Relaxed structures: TaWC2

In TaWC2, every Ta atom was replaced by V, Nb, Mo or Ru. Each began in the structure of TaWC2, and the atoms and the lattice relaxed within its symmetry.

TaWC2 (P3m1), relaxed in PBEsol (Quantum ESPRESSO):
{"group": "P3m1", "cell": {"a": 3.257, "c": 5.722}, "sites": [["C", "1b", "1/3", "2/3", 0.0053], ["C", "1c", "2/3", "1/3", 0.5151], ["Ta", "1b", "1/3", "2/3", 0.3666], ["W", "1c", "2/3", "1/3", 0.8629]]}

NbWC2 (P-6m2), relaxed in PBEsol (Quantum ESPRESSO):
{"group": "P-6m2", "cell": {"a": 3.634, "c": 4.322}, "sites": [["C", "1b", 0, 0, 0.5], ["C", "1c", "1/3", "2/3", 0], ["Nb", "1a", 0, 0, 0], ["W", "1d", "1/3", "2/3", 0.5]]}

MoWC2 (P3m1), unstable to distortion according to a learned potential, relaxed in PBEsol (Quantum ESPRESSO):
{"group": "P3m1", "cell": {"a": 3.093, "c": 5.934}, "sites": [["C", "1b", "1/3", "2/3", 0.0226], ["C", "1c", "2/3", "1/3", 0.5207], ["Mo", "1b", "1/3", "2/3", 0.3537], ["W", "1c", "2/3", "1/3", 0.853]]}

VWC2 (P3m1), held on the lattice of TaWC2, relaxed in PBEsol (Quantum ESPRESSO):
{"group": "P3m1", "cell": {"a": 3.257, "c": 5.722}, "sites": [["C", "1b", "1/3", "2/3", 0.0155], ["C", "1c", "2/3", "1/3", 0.5017], ["V", "1b", "1/3", "2/3", 0.3757], ["W", "1c", "2/3", "1/3", 0.8571]]}
